Crystal record: Co5Pd2 (R-3m)

The starting structure is that of Co (Fm-3m), with 2/7 of the Co replaced by Pd in one ordered arrangement.

How was it computed?
The geometry is from PBE (420 eV cutoff) under symmetry constraints. Values from the machine-learned potential PET-OMat-S follow a separate relaxation.

Computing times, on virtual CPUs of a shared Intel Xeon (Granite Rapids) server
Method | k-points | One run
PBE | 16×16×16 | 1.8 min on 16 CPUs
PET-OMat-S | n/a | under 1 s on 1 CPU
One run is the wall time to compute the 7-atom cell from scratch, at fixed geometry with those k-points, plus any analysis of its bands, orbitals and charges, which differs between methods.

The density of states is a broadened average over interpolated bands, and can be 20% or more from the value at the Fermi level itself. Bulk Co5Pd2 was computed with parallel spins. At its relaxed geometry under PBE, the lower of two antiparallel starts ends within 15 meV per magnetic atom, so the true order is left open.

Where are the atoms?
data_Co5Pd2
_symmetry_space_group_name_H-M 'R-3m'
_symmetry_Int_Tables_number 166
_cell_length_a 2.614
_cell_length_b 2.614
_cell_length_c 43.947
_cell_angle_alpha 90
_cell_angle_beta 90
_cell_angle_gamma 120
loop_
_atom_site_label
_atom_site_fract_x
_atom_site_fract_y
_atom_site_fract_z
Co1 0 0 0
Co2 0 0 0.2889
Co3 0 0 0.145
Pd1 0 0 0.4279

What does the calculation predict?
Formation energy (eV/atom): PBE gives 0.085, PET-OMat-S gives 0.079
Bulk modulus (GPa): PET-OMat-S gives 184
Density of states within 0.4 eV of E_F (states/eV per atom): PBE gives 1.09

What is known of its stability?
At 0 K, PET-OMat-S finds no imaginary vibration at the zone centre. In PBE it is unstable against its elements.